Crystal record: EuZnSe2 (R-3m)

This crystal was built from EuZnTe2 (R-3m; itself made from EuTe by substitution) by replacing Te by Se.

How was it computed?
Structure relaxed by PBE in the program VASP. Relaxed separately: the machine-learned potential MACE-MPA-0.

Computing times, on virtual CPUs of a shared server
Method | k-points | One run
PBE (VASP) | 9×9×9 | 4.7 min on 4 CPUs
MACE-MPA-0 | n/a | under 1 s on 1 CPU
One run is the wall time to compute the 4-atom cell from scratch, at fixed geometry with those k-points, plus any analysis of its bands, orbitals and charges, which differs between methods.

A machine-learned potential finds that this structure, once disturbed, distorts and gains at least 79 meV per atom. The density of states is a broadened average over interpolated bands, and can be 20% or more from the value at the Fermi level itself. The orbitals' densities at the program's own Fermi level add up to more than the PBE density of states. Two such values in three are over 10% too low, and some by half. PBE: Without U the 4f levels lie too near the Fermi level. The Fermi velocity is from interpolated bands, which at times puts it 10 to 20% too low. The spins were started parallel, and another order may lie lower.

What does the calculation predict?
Property | PBE | MACE-MPA-0
Formation energy (eV/atom) | −1.131 | −1.163
Spin moment per atom (μB) | 1.74 | n/a
Volume per atom (Å³) | 24.18 | 24.04
Density of states at E_F (states/eV per atom) | 0.53 | n/a
Mean Fermi velocity (10⁵ m/s) | 1.3 | n/a

It has no band gap in PBE, and the states at the Fermi level are mainly Eu f.

What is known of its stability?
At 0 K, MACE-MPA-0 finds almost no stiffness against one strain.

Where are the atoms?
{"space_group": "R-3m (No. 166, hexagonal axes)", "abc_angstrom": [4.108, 4.108, 19.852], "angles": [90, 90, 120], "sites": [["Zn", "3a", 0, 0, 0], ["Se", "6c", 0, 0, 0.2612], ["Eu", "3b", 0, 0, 0.5]]}